Relaxed structures: MoNiGa

In MoNiGa, every Ga atom was replaced by Al, Si or Ge. Each began in the structure of MoNiGa, and the atoms and the lattice relaxed within its symmetry.

MoNiGa (Imma), relaxed in PBEsol (our DFT code):
{"group": "Imma", "cell": {"a": 4.743, "b": 4.866, "c": 6.655}, "sites": [["Ga", "4a", 0, 0, 0], ["Mo", "4e", 0, 0.25, 0.3719], ["Ni", "4d", 0.25, 0.25, 0.75]]}

MoNiGa (Imma), relaxed in SOGGA (VASP):
{"group": "Imma", "cell": {"a": 4.733, "b": 4.853, "c": 6.643}, "sites": [["Ga", "4a", 0, 0, 0], ["Mo", "4e", 0, 0.25, 0.3721], ["Ni", "4d", 0.25, 0.25, 0.75]]}

MoNiGa (Imma), relaxed in r2SCAN+rVV10 (our DFT code):
{"group": "Imma", "cell": {"a": 4.745, "b": 4.869, "c": 6.667}, "sites": [["Ga", "4a", 0, 0, 0], ["Mo", "4e", 0, 0.25, 0.3723], ["Ni", "4d", 0.25, 0.25, 0.75]]}

MoNiAl (Imma), relaxed in PBEsol (our DFT code):
{"group": "Imma", "cell": {"a": 4.738, "b": 4.898, "c": 6.634}, "sites": [["Al", "4a", 0, 0, 0], ["Mo", "4e", 0, 0.25, 0.3723], ["Ni", "4d", 0.25, 0.25, 0.75]]}

MoNiAl (Imma), relaxed in SOGGA (VASP):
{"group": "Imma", "cell": {"a": 4.731, "b": 4.889, "c": 6.626}, "sites": [["Al", "4a", 0, 0, 0], ["Mo", "4e", 0, 0.25, 0.3725], ["Ni", "4d", 0.25, 0.25, 0.75]]}

MoNiAl (Imma), relaxed in r2SCAN+rVV10 (our DFT code):
{"group": "Imma", "cell": {"a": 4.743, "b": 4.901, "c": 6.649}, "sites": [["Al", "4a", 0, 0, 0], ["Mo", "4e", 0, 0.25, 0.3728], ["Ni", "4d", 0.25, 0.25, 0.75]]}

MoNiSi (Imma), relaxed in r2SCAN (our DFT code):
{"group": "Imma", "cell": {"a": 4.684, "b": 4.793, "c": 6.495}, "sites": [["Mo", "4e", 0, 0.25, 0.3714], ["Ni", "4d", 0.25, 0.25, 0.75], ["Si", "4a", 0, 0, 0]]}

MoNiSi (Imma), relaxed in PBEsol (our DFT code):
{"group": "Imma", "cell": {"a": 4.672, "b": 4.784, "c": 6.476}, "sites": [["Mo", "4e", 0, 0.25, 0.3713], ["Ni", "4d", 0.25, 0.25, 0.75], ["Si", "4a", 0, 0, 0]]}

MoNiSi (Imma), relaxed in SOGGA (VASP):
{"group": "Imma", "cell": {"a": 4.66, "b": 4.771, "c": 6.468}, "sites": [["Mo", "4e", 0, 0.25, 0.3715], ["Ni", "4d", 0.25, 0.25, 0.75], ["Si", "4a", 0, 0, 0]]}

MoNiGe (Imma), unstable to distortion according to a learned potential, relaxed in PBEsol (our DFT code):
{"group": "Imma", "cell": {"a": 4.716, "b": 4.973, "c": 6.58}, "sites": [["Ge", "4a", 0, 0, 0], ["Mo", "4e", 0, 0.25, 0.3698], ["Ni", "4d", 0.25, 0.25, 0.75]]}

MoNiGe (Imma), unstable to distortion according to a learned potential, relaxed in SOGGA (VASP):
{"group": "Imma", "cell": {"a": 4.706, "b": 4.952, "c": 6.571}, "sites": [["Ge", "4a", 0, 0, 0], ["Mo", "4e", 0, 0.25, 0.3703], ["Ni", "4d", 0.25, 0.25, 0.75]]}

MoNiSi (Imma), held on the lattice of MoNiGa, relaxed in r2SCAN (our DFT code):
{"group": "Imma", "cell": {"a": 4.757, "b": 4.885, "c": 6.686}, "sites": [["Mo", "4e", 0, 0.25, 0.3705], ["Ni", "4d", 0.25, 0.25, 0.75], ["Si", "4a", 0, 0, 0]]}

MoNiSi (Imma), held on the lattice of MoNiGa, relaxed in PBEsol (our DFT code):
{"group": "Imma", "cell": {"a": 4.743, "b": 4.866, "c": 6.655}, "sites": [["Mo", "4e", 0, 0.25, 0.3705], ["Ni", "4d", 0.25, 0.25, 0.75], ["Si", "4a", 0, 0, 0]]}

MoNiSi (Imma), held on the lattice of MoNiGa, relaxed in SOGGA (VASP):
{"group": "Imma", "cell": {"a": 4.734, "b": 4.852, "c": 6.642}, "sites": [["Mo", "4e", 0, 0.25, 0.3708], ["Ni", "4d", 0.25, 0.25, 0.75], ["Si", "4a", 0, 0, 0]]}
